Computed properties of Fe6GaSn (P4/mmm)

The starting structure is that of Fe3Ga (Pm-3m), with 1/2 of the Ga replaced by Sn in one ordered arrangement.

The geometry is from PBEsol (VASP, 450 eV cutoff) under symmetry constraints. Values from the machine-learned potential SevenNet-0 follow a separate relaxation.

Computing times, on virtual CPUs of a shared server
Method | k-points | One run
PBEsol (VASP) | 11×11×6 | 5.6 min on 2 CPUs
SevenNet-0 | n/a | under 1 s on 1 CPU
One run is the wall time to compute the 8-atom cell from scratch, at fixed geometry with those k-points, plus any analysis of its bands, orbitals and charges, which differs between methods.

The density of states is a broadened average over interpolated bands, and can be 20% or more from the value at the Fermi level itself. Bulk Fe6GaSn was computed with parallel spins. At its relaxed geometry under PBEsol, the lower of two antiparallel starts ends about 70 meV per magnetic atom higher, and no other order was tried.

Property | PBEsol | SevenNet-0
Formation energy (eV/atom) | −0.041 | −0.102
Spin moment per atom (μB) | 1.68 | n/a
Volume per atom (Å³) | 12.38 | 13.03
Bulk modulus (GPa) | n/a | 154
Density of states at E_F (states/eV per atom) | 0.53 | n/a

It has no band gap in PBEsol, and the states at the Fermi level are mainly Fe d.

At 0 K, SevenNet-0 finds no imaginary vibration in a supercell of 32 atoms.

data_Fe6GaSn
_symmetry_space_group_name_H-M 'P4/mmm'
_symmetry_Int_Tables_number 123
_cell_length_a 3.701
_cell_length_b 3.701
_cell_length_c 7.229
_cell_angle_alpha 90
_cell_angle_beta 90
_cell_angle_gamma 90
loop_
_atom_site_label
_atom_site_fract_x
_atom_site_fract_y
_atom_site_fract_z
Fe1 0 0.5 0.2378
Fe2 0.5 0.5 0
Fe3 0.5 0.5 0.5
Ga1 0 0 0
Sn1 0 0 0.5